In5GaNAs5 (P3m1)

In5GaNAs5 was built from In5GaPAs5 (P3m1; itself made from InAs by substitution) by replacing P by N.

How was it computed?
The geometry is from r2SCAN (VASP, 520 eV cutoff) under symmetry constraints. Values from PBEsol (VASP) and the machine-learned potential MACE-MPA-0 follow a separate relaxation.

Computing times, on virtual CPUs of a shared Intel Xeon server
Method | k-points | One run
r2SCAN (VASP) | 9×9×2 | 3.5 min on 6 CPUs
PBEsol (VASP) | 9×9×2 | 3.6 min on 2 CPUs
HSEsol (VASP) | 5×5×1 | 5.4 min on 16 CPUs
MACE-MPA-0 | n/a | under 1 s on 1 CPU
One run is the wall time to compute the 12-atom cell from scratch, at fixed geometry with those k-points, plus any analysis of its bands, orbitals and charges, which differs between methods.

A machine-learned potential finds that this structure, once disturbed, distorts and gains at least 116 meV per atom. The density of states is a broadened average over interpolated bands, and can be 20% or more from the value at the Fermi level itself.

Where are the atoms?
The crystal is trigonal (P3m1). Its primitive cell in extended XYZ format, in Å:
12
Lattice="4.1733 0 0 -2.0867 -3.6142 0 0 0 -20.435" pbc="T T T"
N 2.087 -1.205 -17.136
Ga 0 0 -17.576
As 0 0 -20.02
As 0 -2.409 -3.161
As 2.087 -1.205 -6.761
As 0 0 -10.363
As 0 -2.409 -13.965
In 0 -2.409 -0.527
In 2.087 -1.205 -4.132
In 0 0 -7.739
In 0 -2.409 -11.355
In 2.087 -1.205 -14.984

What does the calculation predict?
Property | Method and value
Formation energy (eV/atom) | r2SCAN gives −0.146, PBEsol gives 0.007, MACE-MPA-0 gives −0.052
Volume per atom (Å³) | r2SCAN gives 25.69, PBEsol gives 25.44, MACE-MPA-0 gives 26.67
Density of states within 0.4 eV of E_F (states/eV per atom) | r2SCAN gives 0.09, PBEsol gives 0.12

It has no band gap in r2SCAN.

What is known of its stability?
At 0 K, MACE-MPA-0 finds a vibration that is very soft or unstable.